Relaxed structures: LuThAl6

One point defect at a time was put into LuThAl6: Al vacancy (12-fold site); He interstitial; C interstitial. The perfect cell has 24 atoms. Its lattice was held, and the atoms relaxed.

A neutral Al vacancy (12-fold site) in LuThAl6 (P-6m2), 24-atom cell, relaxed in r2SCAN:
23
Lattice="6.3631 0 4.5654 -3.1816 5.5106 4.5654 -3.1816 -5.5106 4.5654" pbc="T T T"
Al -1.408 -0.813 3.407
Al 1.4 -0.814 3.412
Al 0.005 1.608 3.398
Al -1.836 -4.739 5.673
Lu -3.174 -1.817 5.729
Lu 3.161 -1.825 5.707
Al 0.007 -1.561 5.706
Al -1.323 0.764 5.707
Al 1.355 0.774 5.707
Al 5.015 0.788 5.703
Lu -0.013 3.657 5.685
Al -3.179 3.986 5.673
Al 3.192 -3.856 8.002
Th 0.013 -3.681 7.989
Al -1.39 -0.809 8.015
Al 1.405 -0.805 8.002
Al 0 1.626 8.007
Th 3.162 1.821 8.009
Th -3.177 1.862 7.97
Al 1.754 4.674 7.977
Al 0.004 -1.551 10.306
Al -1.356 0.774 10.275
Al 1.322 0.76 10.306

A neutral Al vacancy (12-fold site) in LuThAl6 (P-6m2), 24-atom cell, relaxed in PBEsol:
23
Lattice="6.2979 0 4.5768 -3.1489 5.4541 4.5768 -3.1489 -5.4541 4.5768" pbc="T T T"
Al -1.425 -0.827 3.423
Al 1.418 -0.831 3.421
Al 0.01 1.605 3.41
Al -1.798 -4.68 5.686
Lu 3.136 -1.811 5.721
Al 0.011 -1.575 5.718
Al -1.328 0.767 5.721
Al 1.369 0.778 5.724
Al 4.937 0.792 5.723
Lu -0.021 3.628 5.676
Al -3.149 3.923 5.691
Lu -3.152 -1.796 5.766
Al 3.156 -3.787 8.026
Th 0.011 -3.642 8.009
Al -1.385 -0.811 8.032
Al 1.429 -0.813 8.022
Al 0.003 1.648 8.019
Th -3.146 1.832 7.987
Th 3.138 1.809 8.032
Al 1.709 4.614 7.993
Al 0.005 -1.557 10.333
Al -1.366 0.783 10.296
Al 1.326 0.765 10.328

A neutral He interstitial in LuThAl6 (P-6m2), 24-atom cell, relaxed in r2SCAN:
25
Lattice="6.3631 0 4.5654 -3.1816 5.5106 4.5654 -3.1816 -5.5106 4.5654" pbc="T T T"
Al -1.335 -0.979 3.442
Al 1.589 -0.979 3.406
Al 0.127 1.233 3.424
Al -1.72 -4.815 5.706
Lu 3.309 -1.911 5.707
Al 0.161 -1.642 5.686
Al -1.207 0.695 5.707
Al 1.502 0.681 5.728
Al 5.116 0.681 5.685
Lu 0.126 3.599 5.653
Al -3.088 3.869 5.728
Lu -3.053 -1.912 5.76
Al 3.255 -3.864 8.007
Th 0.094 -3.728 7.989
He -3.054 -1.903 7.989
Al 1.645 -0.887 8.007
Al -5.109 -0.725 7.989
Al -0.999 -0.725 7.99
Al 0.181 1.646 7.972
Th -3.054 1.726 7.989
Th 3.342 1.783 7.99
Al 1.791 4.623 7.972
Al 0.127 -1.614 10.272
Al -1.214 0.738 10.293
Al 1.468 0.738 10.251

A neutral He interstitial in LuThAl6 (P-6m2), 24-atom cell, relaxed in PBEsol:
25
Lattice="6.2979 0 4.5768 -3.1489 5.4541 4.5768 -3.1489 -5.4541 4.5768" pbc="T T T"
Al 1.618 -0.995 3.407
Al 0.126 1.213 3.433
Al -1.366 -0.995 3.459
Lu 0.126 3.563 5.624
Al -1.684 -4.753 5.721
Lu 3.275 -1.891 5.721
Al 0.164 -1.65 5.695
Al -1.213 0.701 5.721
Al 1.511 0.683 5.747
Al 5.039 0.683 5.695
Al -3.061 3.804 5.747
Lu -3.023 -1.891 5.818
Al 3.222 -3.774 8.035
Th 0.088 -3.687 8.009
He -3.023 -1.891 8.009
Al 1.671 -0.904 8.035
Al -5.058 -0.716 8.009
Al -0.988 -0.716 8.009
Th -3.023 1.701 8.009
Al 0.179 1.681 7.984
Th 3.313 1.767 8.009
Al 1.73 4.551 7.984
Al 0.126 -1.619 10.298
Al -1.221 0.749 10.324
Al 1.473 0.749 10.272

A neutral C interstitial in LuThAl6 (P-6m2), 24-atom cell, relaxed in r2SCAN:
{"group": "R32", "cell": {"a": 11.021, "c": 13.696}, "sites": [["Al", "9d", 0, 0.5253, 0], ["Al", "9e", 0, 0.8146, 0.5], ["Al", "18f", 0.0004, 0.5265, 0.6667], ["Al", "18f", 0.0019, 0.8149, 0.1659], ["C", "3b", 0, 0, 0.5], ["Lu", "3a", 0, 0, 0], ["Lu", "6c", 0, 0, 0.3316], ["Th", "9e", 0, 0.3374, 0.5]]}

A neutral C interstitial in LuThAl6 (P-6m2), 24-atom cell, relaxed in PBEsol:
{"group": "R32", "cell": {"a": 10.908, "c": 13.731}, "sites": [["Al", "9d", 0, 0.5234, 0], ["Al", "9e", 0, 0.8126, 0.5], ["Al", "18f", 0.0008, 0.819, 0.1662], ["Al", "18f", 0.001, 0.5243, 0.6666], ["C", "3b", 0, 0, 0.5], ["Lu", "3a", 0, 0, 0], ["Lu", "6c", 0, 0, 0.3337], ["Th", "9e", 0, 0.3362, 0.5]]}
